Crystal record: GeSi4C5 (R3m)

This crystal was derived from SnSi4C5 (R3m; itself made from SiC by substitution) by replacing Sn by Ge.

The geometry is from PBE (VASP, 520 eV cutoff) under symmetry constraints. Values from the machine-learned potential PET-OMat-S follow a separate relaxation.

Computing times, on virtual CPUs of a shared server
Method | k-points | One run
PBE (VASP) | 9×9×9 | 3.2 min on 1 CPU
PET-OMat-S | n/a | under 1 s on 1 CPU
One run is the wall time to compute the 10-atom cell from scratch, at fixed geometry with those k-points, plus any analysis of its bands, orbitals and charges, which differs between methods.

The formation energy's elemental references include diamond-cubic C.

data_GeSi4C5
_symmetry_space_group_name_H-M 'R3m'
_symmetry_Int_Tables_number 160
_cell_length_a 3.125
_cell_length_b 3.125
_cell_length_c 38.404
_cell_angle_alpha 90
_cell_angle_beta 90
_cell_angle_gamma 120
loop_
_atom_site_label
_atom_site_fract_x
_atom_site_fract_y
_atom_site_fract_z
C1 0 0 0.1333
C2 0 0 0.401
C3 0 0 0.598
C4 0 0 0.8657
C5 0 0 0.002
Si1 0 0 0.0839
Si2 0 0 0.3514
Si3 0 0 0.5487
Si4 0 0 0.8163
Ge1 0 0 0.9498

Si has 4 C at 1.89 to 1.91 Å; Ge has 4 C at 1.94 to 2.00 Å.

At 0 K, PET-OMat-S finds no imaginary vibration in a supercell of 40 atoms.

Property | PBE | PET-OMat-S
Band gap (eV) | 1.56 | n/a
Formation energy (eV/atom) | −0.130 | −0.124
Volume per atom (Å³) | 10.83 | 10.82
Bulk modulus (GPa) | n/a | 200
Harmonic-mean electron mass (m_e) | 0.327 | n/a
Harmonic-mean hole mass (m_e) | 0.58 | n/a

In PBE the gap is indirect; the valence edge is mainly C p; the conduction edge is mainly C s and Si p. The tight-binding model GFN1-xTB disagrees on the harmonic-mean hole mass, giving 0.91 m_e.